Relaxed structures: SnSi

Films of SnSi with (100) faces were cut to different thicknesses. Hydrogen caps every broken bond. Indices refer to the conventional cell of the ordered crystal (Pmma). The in-plane lattice was held at the bulk's, and all atoms relaxed.

SnSi (Pmma), relaxed in LDA (CP2K):
{"group": "Pmma", "cell": {"a": 4.18, "b": 4.138, "c": 11.83}, "sites": [["Si", "2e", 0.25, 0, 0.5518], ["Si", "2f", 0.25, 0.5, 0.6565], ["Sn", "2e", 0.25, 0, 0.0717], ["Sn", "2f", 0.25, 0.5, 0.219]]}

The (100) surface of SnSi (Pmma), 4.3 Å film, hydrogen-capped, relaxed in PBE (GPAW):
16
Lattice="4.2084 0 0 0 12.2204 0 0 0 18.0037" pbc="T T F"
H 0 3.633 6.45
H 2.104 7.347 6.369
H 0 9.796 6.838
H 2.104 0.601 6.912
Sn 2.104 6.411 7.825
Sn 0 4.633 7.862
Si 0 10.658 8.074
Si 2.104 11.897 8.101
Si 2.104 7.961 9.903
Si 0 9.2 9.929
Sn 0 3.004 10.142
Sn 2.104 1.227 10.179
H 2.104 7.037 11.092
H 0 10.062 11.165
H 2.104 0.291 11.634
H 0 4.005 11.554

The (100) surface of SnSi (Pmma), 4.3 Å film, hydrogen-capped, relaxed in LDA (CP2K):
16
Lattice="4.1377 0 0 0 11.8307 0 0 0 18.0037" pbc="T T F"
H 0 3.552 6.514
H 2.069 7.146 6.482
H 2.069 0.615 6.896
H 0 9.378 6.873
Sn 0 4.509 7.908
Sn 2.069 6.212 7.892
Si 0 10.291 8.059
Si 2.069 11.517 8.066
Si 2.069 7.708 9.937
Si 0 8.934 9.945
Sn 2.069 1.182 10.111
Sn 0 2.885 10.095
H 2.069 6.78 11.108
H 0 9.847 11.13
H 2.069 0.248 11.522
H 0 3.842 11.49

The (100) surface of SnSi (Pmma), 6.4 Å film, hydrogen-capped, relaxed in PBE (GPAW):
20
Lattice="4.2084 0 0 0 12.2204 0 0 0 20.1459" pbc="T T F"
H 0 3.823 6.354
H 2.104 7.506 6.534
H 2.104 0.429 6.76
H 0 9.605 6.957
Sn 0 4.71 7.842
Sn 2.104 6.495 7.943
Si 2.104 11.813 8.013
Si 0 10.581 8.107
Sn 2.104 1.18 10.073
Sn 0 2.997 10.073
Si 2.104 7.995 10.073
Si 0 9.261 10.073
Si 0 10.581 12.039
Si 2.104 11.813 12.133
Sn 2.104 6.495 12.203
Sn 0 4.71 12.304
H 0 9.605 13.189
H 2.104 0.429 13.386
H 2.104 7.506 13.612
H 0 3.823 13.792

The (100) surface of SnSi (Pmma), 6.4 Å film, hydrogen-capped, relaxed in LDA (CP2K):
20
Lattice="4.1377 0 0 0 11.8307 0 0 0 20.1459" pbc="T T F"
H 0 3.673 6.456
H 2.069 7.275 6.624
H 2.069 0.48 6.816
H 0 9.256 7.006
Sn 0 4.558 7.898
Sn 2.069 6.264 7.984
Si 2.069 11.463 8.047
Si 0 10.243 8.132
Sn 2.069 1.17 10.073
Sn 0 2.904 10.073
Si 2.069 7.713 10.073
Si 0 8.958 10.073
Si 0 10.243 12.014
Si 2.069 11.463 12.099
Sn 0 4.558 12.248
Sn 2.069 6.264 12.162
H 0 9.256 13.14
H 2.069 0.48 13.329
H 2.069 7.275 13.522
H 0 3.673 13.69

The (100) surface of SnSi (Pmma), 8.6 Å film, hydrogen-capped, relaxed in PBE (GPAW):
24
Lattice="4.2084 0 0 0 12.2204 0 0 0 22.2881" pbc="T T F"
H 0 3.921 6.27
H 2.104 7.585 6.546
H 2.104 0.317 6.761
H 0 9.516 7.061
Sn 0 4.768 7.783
Sn 2.104 6.553 7.94
Si 2.104 11.745 8.043
Si 0 10.524 8.184
Sn 2.104 1.19 10.041
Sn 0 3.015 9.985
Si 2.104 7.975 10.127
Si 0 9.24 10.176
Si 0 10.619 12.113
Sn 2.104 6.448 12.247
Si 2.104 11.883 12.161
Sn 0 4.623 12.303
Si 0 9.335 14.104
Si 2.104 8.114 14.245
Sn 2.104 1.085 14.348
Sn 0 2.87 14.505
H 0 10.343 15.227
H 2.104 7.321 15.527
H 2.104 0.053 15.742
H 0 3.717 16.018

The (100) surface of SnSi (Pmma), 8.6 Å film, hydrogen-capped, relaxed in LDA (CP2K):
24
Lattice="4.1377 0 0 0 11.8307 0 0 0 22.2881" pbc="T T F"
H 0 3.778 6.403
H 2.069 7.372 6.678
H 2.069 0.347 6.828
H 0 9.159 7.131
Sn 0 4.625 7.868
Sn 2.069 6.328 8.013
Si 2.069 11.386 8.095
Si 0 10.175 8.231
Sn 2.069 1.188 10.048
Sn 0 2.927 10.01
Si 2.069 7.688 10.163
Si 0 8.928 10.2
Si 0 10.297 12.088
Si 2.069 11.537 12.125
Sn 2.069 6.207 12.24
Sn 0 4.467 12.278
Si 0 9.05 14.057
Si 2.069 7.839 14.193
Sn 2.069 1.067 14.276
Sn 0 2.769 14.421
H 0 10.066 15.157
H 2.069 7.048 15.461
H 2.069 0.023 15.61
H 0 3.616 15.885
